Relaxed structures from a DFT study of Zr on Hf's site in HfO2 (P42/nmc)

They can include metastable forms and reference structures, such as a clean host or a free molecule. Learned potentials proposed many of the starting structures, and made any amorphous part.

A periodic cell (19 Hf, 40 O and 1 Zr atoms, charge +1, net moment 1 μB), relaxed in DD-RSH-CAM:
60
Lattice="3.5764 7.1528 -5.2019 3.5764 7.1528 5.2019 7.1528 -3.5764 -5.2019" pbc="T T T"
O 9.821 2.628 -8.074
O 8.046 4.465 -7.534
Hf 6.26 4.471 -6.5
Hf 9.813 4.48 -6.501
O 9.912 2.702 -5.473
O 6.248 6.259 -5.47
O 13.405 9.874 -5.471
O 6.264 2.698 -5.437
O 9.837 6.248 -5.42
O 8.073 0.921 -4.943
O 4.454 4.473 -4.942
O 8.056 4.469 -4.934
O 11.784 7.935 -4.941
O 8.036 8.041 -4.945
Hf 8.056 -0.869 -3.914
Hf 8.045 2.69 -3.89
Hf 4.442 6.269 -3.921
Hf 8.01 6.26 -3.912
Hf 8.03 9.811 -3.891
Hf 11.621 9.801 -3.908
Hf 4.496 2.71 -3.845
Hf 11.528 6.231 -3.783
O 2.667 2.676 -2.905
O 9.849 2.651 -2.877
O 6.235 6.277 -2.869
O 9.831 9.82 -2.851
O 6.251 9.851 -2.901
O 6.261 -0.878 -2.84
O 6.27 2.684 -2.84
O 9.765 6.246 -2.814
O 8.07 11.648 -2.351
O 4.478 0.911 -2.334
O 8.039 0.911 -2.346
O 4.48 4.429 -2.327
O 8.034 4.448 -2.323
O 4.435 8.026 -2.345
O 11.589 8.015 -2.329
O 8.031 8.055 -2.344
Zr 6.222 7.915 -1.354
Hf 6.263 11.749 -1.37
Hf 6.253 0.841 -1.315
Hf 2.672 0.898 -1.313
Hf 6.261 4.387 -1.275
Hf 2.675 4.479 -1.312
Hf 9.803 4.531 -1.266
Hf 9.801 8.091 -1.285
O 6.374 9.856 -0.365
O 2.674 2.686 -0.294
O 6.265 6.203 -0.271
O 6.358 2.603 -0.243
O 9.803 6.305 -0.231
O 0.874 0.913 0.269
O 4.514 4.431 0.264
O 8.056 4.467 0.291
O 4.585 8.099 0.27
O 8.004 8.088 0.262
Hf 4.494 6.241 1.271
Hf 8.05 6.278 1.3
O 6.263 6.302 2.328
O 4.435 8.079 2.88

A periodic cell (19 Hf, 40 O and 1 Zr atoms, charge -2), relaxed in DD-RSH-CAM:
60
Lattice="3.5764 7.1528 -5.2019 3.5764 7.1528 5.2019 7.1528 -3.5764 -5.2019" pbc="T T T"
O 9.78 2.271 -8.402
O 8.132 4.382 -7.615
Hf 6.256 4.478 -6.479
Hf 9.819 4.741 -6.395
O 9.54 2.753 -5.773
O 13.683 9.774 -5.758
O 6.418 2.688 -5.524
O 6.118 6.263 -5.49
O 9.623 6.498 -5.303
O 7.969 0.813 -4.957
O 4.551 4.341 -4.959
O 7.984 4.614 -4.967
O 11.71 8.107 -5.027
O 7.663 8.109 -4.61
Hf 8.077 2.7 -4.081
Hf 4.421 6.256 -4.076
Hf 11.605 6.276 -4.013
Hf 8.042 -0.886 -3.796
Hf 11.457 9.799 -3.798
Hf 4.451 2.646 -3.709
Hf 8.02 6.317 -3.721
O 9.865 3.06 -3.188
O 6.208 -0.764 -2.78
O 6.378 2.737 -2.846
O 2.566 2.753 -2.823
O 6.11 6.191 -2.829
O 9.908 6.165 -2.846
O 6.307 9.75 -2.785
O 9.673 9.931 -2.831
O 8.25 1.1 -2.492
O 4.22 7.823 -2.506
O 11.437 8.089 -2.386
O 7.965 11.74 -2.39
O 4.459 4.31 -2.281
O 8.021 4.614 -2.303
O 4.515 1.184 -2.034
O 7.983 7.788 -2.047
Hf 9.894 4.409 -1.464
Hf 2.572 4.536 -1.456
Hf 6.497 0.93 -1.407
Zr 5.957 8.073 -1.389
Hf 6.241 4.497 -1.318
Hf 6.259 11.369 -1.199
Hf 2.725 0.988 -1.128
Hf 9.757 7.961 -1.129
O 6.151 2.631 -0.204
O 2.704 2.843 -0.212
O 9.799 6.108 -0.216
O 6.345 6.327 -0.178
O 6.461 9.646 -0.07
O 8.017 4.315 0.206
O 4.485 4.643 0.223
O 4.338 7.999 0.208
O 0.971 0.985 0.254
O 8.414 8.008 0.596
Hf 4.414 2.86 1.201
Hf 8.089 6.097 1.2
Hf 4.63 6.311 1.423
O 6.421 6.211 2.399
O 4.613 7.988 2.843

A periodic cell (19 Hf, 40 O and 1 Zr atoms, charge -3, net moment 1 μB), relaxed in DD-RSH-CAM:
60
Lattice="3.5764 7.1528 -5.2019 3.5764 7.1528 5.2019 7.1528 -3.5764 -5.2019" pbc="T T T"
O 9.883 2.514 -8.011
O 8.242 4.443 -7.588
Hf 6.454 4.541 -6.589
Hf 9.887 4.328 -6.372
O 10.247 6.247 -5.816
O 9.708 2.533 -5.438
O 6.392 2.849 -5.438
O 6.14 6.237 -5.353
O 13.388 9.977 -5.437
O 8.223 7.816 -5.135
O 7.957 0.784 -5.001
O 8.14 4.599 -5.002
O 11.773 8.079 -4.894
O 4.232 4.538 -4.62
Hf 11.566 6.189 -4.082
Hf 4.443 6.54 -4.001
Hf 8.079 9.571 -4.001
Hf 8.048 2.69 -3.886
Hf 11.626 9.843 -3.894
Hf 8.325 -0.892 -3.749
Hf 4.33 2.742 -3.724
Hf 7.774 6.273 -3.748
O 6.312 -0.551 -3.179
O 9.786 5.932 -3.18
O 6.252 2.512 -2.942
O 9.845 2.869 -2.942
O 2.487 2.737 -2.779
O 9.791 10.018 -2.808
O 6.004 6.007 -2.688
O 6.519 10.106 -2.688
O 8.236 7.977 -2.515
O 4.283 8.131 -2.516
O 4.355 1.008 -2.363
O 11.432 8.089 -2.386
O 8.198 0.982 -2.347
O 7.901 4.401 -2.349
O 4.408 4.059 -1.972
O 8.114 12.053 -1.972
Hf 6.249 0.88 -1.507
Hf 9.848 4.501 -1.506
Zr 6.26 8.057 -1.509
Hf 2.49 4.417 -1.388
Hf 2.684 0.904 -1.16
Hf 9.787 8.207 -1.17
Hf 6.191 4.503 -1.089
Hf 6.331 11.607 -1.089
O 9.428 6.288 -0.615
O 6.287 2.557 -0.235
O 2.805 2.723 -0.149
O 6.284 6.328 -0.142
O 6.238 9.782 -0.141
O 0.722 1.142 0.066
O 4.383 7.901 0.232
O 8.141 8.212 0.232
O 7.903 4.455 0.307
O 4.715 4.421 0.583
Hf 8.11 6.347 1.118
Hf 4.615 6.218 1.478
O 6.459 6.219 2.421
O 4.591 7.949 2.838

A periodic cell (19 Hf, 40 O and 1 Zr atoms, charge -4), relaxed in DD-RSH-CAM:
60
Lattice="3.5764 7.1528 -5.2019 3.5764 7.1528 5.2019 7.1528 -3.5764 -5.2019" pbc="T T T"
O 9.766 2.121 -8.43
O 8.116 4.347 -7.603
Hf 6.285 4.496 -6.476
Hf 9.783 4.724 -6.372
O 9.531 2.721 -5.795
O 13.626 9.816 -5.715
O 6.448 2.686 -5.559
O 6.147 6.275 -5.428
O 9.65 6.515 -5.319
O 11.689 8.096 -5.075
O 8.019 0.757 -5.014
O 4.567 4.36 -4.909
O 8.002 4.585 -4.948
O 7.72 8.069 -4.664
Hf 8.1 2.598 -4.109
Hf 4.399 6.333 -4.078
Hf 11.601 6.283 -4.064
Hf 11.461 9.782 -3.811
Hf 4.412 2.672 -3.673
Hf 7.994 6.284 -3.715
Hf 8.173 -1.081 -3.55
O 9.87 3.056 -3.214
O 6.386 2.684 -2.91
O 9.909 6.09 -2.902
O 9.664 9.999 -2.854
O 6.182 -0.759 -2.754
O 2.516 2.739 -2.789
O 6.071 6.104 -2.815
O 6.544 10.03 -2.696
O 3.953 7.73 -2.572
O 8.281 1.101 -2.485
O 11.372 8.075 -2.421
O 8.004 4.626 -2.261
O 8.076 11.991 -2.253
O 4.441 4.204 -2.172
O 8.023 7.772 -2.129
O 4.511 1.229 -2.038
Zr 5.949 8.177 -1.551
Hf 6.5 0.943 -1.466
Hf 9.915 4.427 -1.488
Hf 2.5 4.478 -1.431
Hf 6.229 4.556 -1.263
Hf 6.334 11.431 -1.169
Hf 2.722 0.963 -1.146
Hf 9.748 7.95 -1.114
O 9.642 6.107 -0.303
O 6.177 2.616 -0.232
O 2.763 2.784 -0.208
O 6.344 6.298 -0.132
O 6.393 9.721 -0.016
O 0.878 0.998 0.137
O 4.313 8.033 0.178
O 7.971 4.307 0.252
O 4.491 4.641 0.3
O 8.399 8.054 0.582
Hf 4.451 2.8 1.132
Hf 8.114 6.119 1.182
Hf 4.692 6.342 1.431
O 6.504 6.321 2.443
O 4.62 7.967 2.816

A periodic cell (20 Hf and 40 O atoms), relaxed in HSE06:
60
Lattice="3.5764 7.1528 -5.2019 3.5764 7.1528 5.2019 7.1528 -3.5764 -5.2019" pbc="T T T"
O 9.858 2.669 -8.084
O 8.053 4.434 -7.542
Hf 6.268 4.466 -6.506
Hf 9.841 4.469 -6.51
O 6.292 2.677 -5.48
O 9.812 2.681 -5.479
O 6.234 6.254 -5.481
O 9.873 6.253 -5.484
O 13.446 9.825 -5.479
O 8.061 0.874 -4.935
O 4.482 4.446 -4.939
O 8.048 4.486 -4.939
O 8.053 8.026 -4.936
O 11.62 8.061 -4.938
Hf 8.057 -0.899 -3.883
Hf 4.482 2.677 -3.881
Hf 8.061 2.684 -3.937
Hf 4.473 6.25 -3.939
Hf 8.051 6.261 -3.874
Hf 11.631 6.251 -3.937
Hf 8.056 9.834 -3.94
Hf 11.632 9.83 -3.881
O 6.249 -0.901 -2.881
O 2.676 2.679 -2.878
O 6.286 2.669 -2.878
O 9.829 2.679 -2.874
O 9.863 6.24 -2.882
O 6.244 6.251 -2.879
O 6.287 9.813 -2.879
O 9.823 9.82 -2.879
O 4.48 0.916 -2.336
O 8.063 0.851 -2.333
O 4.482 4.434 -2.339
O 8.054 4.487 -2.336
O 8.058 7.993 -2.332
O 4.472 8.065 -2.335
O 11.631 8.062 -2.334
O 8.056 11.64 -2.342
Hf 2.691 0.887 -1.309
Hf 6.273 0.886 -1.307
Hf 2.692 4.466 -1.308
Hf 6.265 4.47 -1.311
Hf 9.845 4.468 -1.306
Hf 6.264 8.041 -1.308
Hf 9.844 8.044 -1.308
Hf 6.272 11.613 -1.306
O 2.713 2.675 -0.279
O 6.24 2.681 -0.279
O 6.291 6.25 -0.277
O 9.82 6.258 -0.28
O 6.235 9.831 -0.284
O 0.894 0.903 0.263
O 8.061 4.449 0.264
O 4.468 4.481 0.259
O 4.484 8.022 0.263
O 8.047 8.059 0.266
Hf 4.481 6.256 1.32
Hf 8.057 6.254 1.266
O 6.286 6.251 2.324
O 4.481 8.009 2.866
